Relaxed structures: In5AlP6

In In5AlP6, a fraction x of the P atoms was replaced by As. Every composition used one cell of 12 atoms with 6 of these sites, and the atoms and the lattice relaxed.

In5AlAs2P4 (Pmm2), relaxed in PBEsol (VASP):
{"group": "Pmm2", "cell": {"a": 4.161, "b": 12.467, "c": 5.867}, "sites": [["Al", "1d", 0.5, 0.5, 0.5138], ["As", "1b", 0, 0.5, 0.2814], ["As", "1c", 0.5, 0, 0.7418], ["In", "1a", 0, 0, 0.0084], ["In", "2g", 0, 0.3369, 0.9957], ["In", "2h", 0.5, 0.1756, 0.4934], ["P", "2g", 0, 0.1704, 0.2446], ["P", "2h", 0.5, 0.3433, 0.7436]]}

In5AlAs4P2 (Pmm2), relaxed in PBEsol (VASP):
{"group": "Pmm2", "cell": {"a": 4.202, "b": 12.648, "c": 5.93}, "sites": [["Al", "1d", 0.5, 0.5, 0.4921], ["As", "2g", 0, 0.169, 0.2433], ["As", "2h", 0.5, 0.344, 0.7411], ["In", "1a", 0, 0, 0.9883], ["In", "2g", 0, 0.3443, 0.0065], ["In", "2h", 0.5, 0.1669, 0.5049], ["P", "1b", 0, 0.5, 0.2823], ["P", "1c", 0.5, 0, 0.7455]]}

In5AlAs5P (Pmm2), relaxed in PBEsol (VASP):
{"group": "Pmm2", "cell": {"a": 4.223, "b": 12.748, "c": 5.969}, "sites": [["Al", "1d", 0.5, 0.5, 0.4898], ["As", "1c", 0.5, 0, 0.7438], ["As", "2g", 0, 0.1719, 0.2433], ["As", "2h", 0.5, 0.3465, 0.7414], ["In", "1a", 0, 0, 0.0019], ["In", "2g", 0, 0.3455, 0.0045], ["In", "2h", 0.5, 0.1725, 0.5027], ["P", "1b", 0, 0.5, 0.2808]]}
